Relaxed structures: MgFePt2

Superlattices of MgFePt2 and MgFePd2 were built with (100) interfaces. Each has n planes of Pt and then n of Pd, and n was varied. Indices refer to the conventional cell of the ordered crystal (Pmmm). On the tetragonal axes of the simpler crystal in which Mg and Fe aren't told apart, (100) is of the type {100}. Each stands free: its atoms and lattice relaxed, so the two kinds of layer share one in-plane lattice. The two pure crystals are given unstrained, in the same structure.

MgFePt2 (Pmmm), spin-polarized, relaxed in LDA (GPAW):
{"group": "Pmmm", "cell": {"a": 2.774, "b": 3.588, "c": 5.623}, "sites": [["Fe", "1c", 0, 0, 0.5], ["Mg", "1a", 0, 0, 0], ["Pt", "2t", 0.5, 0.5, 0.2602]]}

MgFePt2 (Pmmm), spin-polarized, relaxed in OFR2 (VASP):
{"group": "Pmmm", "cell": {"a": 2.809, "b": 3.595, "c": 5.725}, "sites": [["Fe", "1c", 0, 0, 0.5], ["Mg", "1a", 0, 0, 0], ["Pt", "2t", 0.5, 0.5, 0.2589]]}

MgFePdPt (Pmmm), 2 + 2 superlattice, spin-polarized, relaxed in PBEsol (VASP) (doubtful):
{"group": "Pmmm", "cell": {"a": 3.568, "b": 5.729, "c": 11.274}, "sites": [["Fe", "1e", 0, 0.5, 0], ["Fe", "1g", 0, 0.5, 0.5], ["Fe", "2r", 0, 0.5, 0.2534], ["Mg", "1a", 0, 0, 0], ["Mg", "1c", 0, 0, 0.5], ["Mg", "2q", 0, 0, 0.2501], ["Pd", "4v", 0.5, 0.2621, 0.1246], ["Pt", "4v", 0.5, 0.2603, 0.3745]]}

MgFePd2 (Pmmm), spin-polarized, not the ground state, relaxed in LDA (GPAW):
{"group": "Pmmm", "cell": {"a": 2.8, "b": 3.479, "c": 5.703}, "sites": [["Fe", "1c", 0, 0, 0.5], ["Mg", "1a", 0, 0, 0], ["Pd", "2t", 0.5, 0.5, 0.2624]]}
